Crystal record: ZnNbVO6 (Cm)

This crystal was derived from ZnV2O6 (C2/m) by replacing 50% of the V by Ta in an ordered pattern, then replacing Ta by Nb.

We optimised the atoms and lattice with plane-wave HSE06 in VASP, keeping the symmetry. We then ran RPA@r2SCAN (VASP) on the result. For comparison we relaxed it with r2SCAN (VASP).

Computing times, on virtual CPUs of a shared Intel Xeon server
Method | k-points | One run
HSE06 (VASP) | 4×4×3 | not given
r2SCAN (VASP) | 7×7×4 | not given
MS2 (GPAW) | 7×7×4 | 10 min on 4 CPUs
r2SCAN-L (VASP) | 7×7×4 | not given
M06-SX (VASP) | 4×4×2 | not given
RPA@r2SCAN (VASP) | n/a | not given
One run is the wall time to compute the 9-atom cell from scratch, at fixed geometry with those k-points, plus any analysis of its bands, orbitals and charges, which differs between methods. Semilocal runs correct the energies, forces and stresses of HSE06 (VASP) for a coarse k-mesh, and a single run's time leaves them out. The RPA's time for a cell covers about twenty starts of its program, on the primitive cell and several k-meshes, which count as one run.

A machine-learned potential finds that this structure, once disturbed, distorts and gains at least 5 meV per atom. The RPA's numerical error is about 5 meV per atom in a crystal with a clear gap and 15 in one without, or at times three times that, so it doesn't resolve smaller differences. The HSE06 k-mesh is coarse, which can put its gap about 0.05 eV off.

Property | Method and value
Band gap (eV) | HSE06 gives 3.99, r2SCAN gives 2.51
Formation energy (eV/atom) | HSE06 gives −2.357, r2SCAN gives −2.488, RPA@r2SCAN gives −2.339
Volume per atom (Å³) | HSE06 gives 11.74, r2SCAN gives 11.61
Harmonic-mean hole mass (m_e) | r2SCAN gives 1.54

In HSE06 the gap is indirect. The Bethe-Salpeter method HSE06+BSE in the program VASP has no result, as it failed a test of convergence.

At 0 K, PBEsol in the program Quantum ESPRESSO finds a vibration that is very soft or unstable.

The crystal is monoclinic (Cm). Its primitive cell in POSCAR format:
ZnNbVO6
1.0
4.7711 -1.8265 0.0164
4.7711 1.8265 0.0164
-2.5098 0 6.0538
O Nb V Zn
6 1 1 1
Direct
0.0231 0.0231 0.7275
0.9752 0.9752 0.2945
0.3075 0.3075 0.4236
0.6951 0.6951 0.5546
0.3493 0.3493 0.8997
0.6738 0.6738 0.1133
0.184 0.184 0.6447
0.8132 0.8132 0.3481
0.9788 0.9788 0.994